Relaxed structures: Pt2Al3

One point defect at a time was put into Pt2Al3: Al vacancy (6-fold site); Al vacancy (11-fold site); O interstitial. The perfect cell has 30 atoms. Its lattice was held, and the atoms relaxed.

A neutral Al vacancy (11-fold site) in Pt2Al3 (P-3m1), 30-atom cell, relaxed in PBEsol (VASP):
{"group": "P31m", "cell": {"a": 7.279, "c": 10.373}, "sites": [["Al", "1a", 0, 0, 0.8215], ["Al", "2b", "1/3", "2/3", 0.3216], ["Al", "2b", "1/3", "2/3", 0.8243], ["Al", "3c", 0, 0.3123, 0.1832], ["Al", "3c", 0, 0.3339, 0.6765], ["Al", "3c", 0, 0.6645, 0.0044], ["Al", "3c", 0, 0.6761, 0.4885], ["Pt", "1a", 0, 0, 0.0717], ["Pt", "1a", 0, 0, 0.5815], ["Pt", "2b", "1/3", "2/3", 0.0833], ["Pt", "2b", "1/3", "2/3", 0.5854], ["Pt", "3c", 0, 0.3347, 0.9173], ["Pt", "3c", 0, 0.3459, 0.421]]}

A neutral O interstitial in Pt2Al3 (P-3m1), 30-atom cell, relaxed in PBEsol (VASP):
31
Lattice="0 7.2789 0 -6.3037 -3.6395 0 0 0 10.3735" pbc="T T T"
Al -4.277 -0.056 0.192
Pt -0.183 2.195 0.668
Pt -4.207 2.426 0.785
Pt -2.125 5.991 0.823
Al -2.146 1.151 1.809
Al -6.28 1.352 1.847
Al -4.154 4.728 1.797
O -5.252 -0.238 1.965
Al -6.244 -1.185 3.311
Al -2.149 -1.231 3.328
Al -4.209 2.4 3.336
Pt -2.127 1.2 4.29
Pt -4.233 4.821 4.291
Pt -0.063 4.887 4.355
Al -2.132 3.623 5.147
Al -4.234 -0.004 5.184
Al -0.037 -0.001 5.164
Pt -2.155 -1.227 6.014
Pt -4.238 2.42 6.008
Pt -0.037 2.411 5.99
Al -2.146 1.188 6.976
Al -4.239 4.821 6.983
Al -0.048 4.838 6.992
Al -2.183 -1.236 8.505
Al -4.237 2.347 8.502
Al -0.006 2.402 8.47
Pt -2.16 1.152 9.452
Pt -4.237 4.832 9.48
Pt -0.031 4.789 9.487
Al -0.04 7.175 10.23
Al -2.139 3.603 10.262
